Relaxed structures: TaWMo2Si8

Biaxial strain was applied to TaWMo2Si8 in the (001) plane. Positive strain is tensile. The atoms and the rest of the lattice relaxed, so that the only stress is the imposed one.

TaWMo2Si8 (I-4m2), +1% biaxial strain in the (001) plane, relaxed in PBE (VASP):
{"group": "I-4m2", "cell": {"a": 4.622, "c": 15.863}, "sites": [["Mo", "2a", 0, 0, 0], ["Mo", "2c", 0, 0.5, 0.25], ["Si", "4e", 0, 0, 0.1663], ["Si", "4e", 0, 0, 0.3333], ["Si", "4f", 0, 0.5, 0.0823], ["Si", "4f", 0, 0.5, 0.582], ["Ta", "2d", 0, 0.5, 0.75], ["W", "2b", 0, 0, 0.5]]}

TaWMo2Si8 (I-4m2), +2% biaxial strain in the (001) plane, relaxed in PBE (VASP):
{"group": "I-4m2", "cell": {"a": 4.668, "c": 15.808}, "sites": [["Mo", "2a", 0, 0, 0], ["Mo", "2c", 0, 0.5, 0.25], ["Si", "4e", 0, 0, 0.1665], ["Si", "4e", 0, 0, 0.3331], ["Si", "4f", 0, 0.5, 0.0822], ["Si", "4f", 0, 0.5, 0.5818], ["Ta", "2d", 0, 0.5, 0.75], ["W", "2b", 0, 0, 0.5]]}

TaWMo2Si8 (I-4m2), +3% biaxial strain in the (001) plane, relaxed in PBE (VASP):
{"group": "I-4m2", "cell": {"a": 4.714, "c": 15.756}, "sites": [["Mo", "2a", 0, 0, 0], ["Mo", "2c", 0, 0.5, 0.25], ["Si", "4e", 0, 0, 0.1666], ["Si", "4e", 0, 0, 0.3329], ["Si", "4f", 0, 0.5, 0.0822], ["Si", "4f", 0, 0.5, 0.5815], ["Ta", "2d", 0, 0.5, 0.75], ["W", "2b", 0, 0, 0.5]]}

TaWMo2Si8 (I-4m2), +3% biaxial strain in the (001) plane, other dimensions held, relaxed in PBE (VASP):
{"group": "I-4m2", "cell": {"a": 4.714, "c": 15.923}, "sites": [["Mo", "2a", 0, 0, 0], ["Mo", "2c", 0, 0.5, 0.25], ["Si", "4e", 0, 0, 0.1667], ["Si", "4e", 0, 0, 0.3329], ["Si", "4f", 0, 0.5, 0.082], ["Si", "4f", 0, 0.5, 0.5815], ["Ta", "2d", 0, 0.5, 0.75], ["W", "2b", 0, 0, 0.5]]}
